Crystal record: TaRuNiAl (P4mm)

The starting structure is that of RuAl (Pm-3m), with half of the Al replaced by Ta and half of the Ru replaced by Ni in one ordered arrangement.

VASP relaxed the cell in PBEsol, with PBE PAW potentials (Al, Ni, Ru_pv, Ta_pv), a 450 eV cutoff, Gaussian smearing of 0.1 eV. A copy was also relaxed with the machine-learned potential PET-OMat-S.

Computing times, on virtual CPUs of a shared server
Method | k-points | One run
PBEsol (VASP) | 14×14×7 | 67 s on 1 CPU
PET-OMat-S | n/a | under 1 s on 1 CPU
One run is the wall time to compute the 4-atom cell from scratch, at fixed geometry with those k-points, plus any analysis of its bands, orbitals and charges, which differs between methods.

The density of states is a broadened average over interpolated bands, and can be 20% or more from the value at the Fermi level itself. The properties listed below are for a state with no moment on Ni. The Fermi velocity is from interpolated bands, which at times puts it 10 to 20% too low.

The crystal is tetragonal (P4mm). Its primitive cell in POSCAR format:
TaRuNiAl
1.0
2.9916 0 0
0 2.9916 0
0 0 6.1511
Al Ni Ru Ta
1 1 1 1
Direct
0 0 0.9912
0.5 0.5 0.7692
0.5 0.5 0.2397
0 0 0.4999

Property | PBEsol | PET-OMat-S
Formation energy (eV/atom) | −0.451 | −0.462
Volume per atom (Å³) | 13.76 | 14.23
Bulk modulus (GPa) | 211 | 192
Density of states at E_F (states/eV per atom) | 0.84 | n/a
Shear modulus (GPa) | 64 | 59
Debye temperature from elasticity (K) | 335 | 325
Highest phonon at Γ (cm⁻¹) | 328 | 325
Mean Fermi velocity (10⁵ m/s) | 3.4 | n/a

It has no band gap in PBEsol, and the states at the Fermi level are mainly Ni d, Ta d and Ru d.

At 0 K, PBEsol finds no imaginary vibration at the zone centre.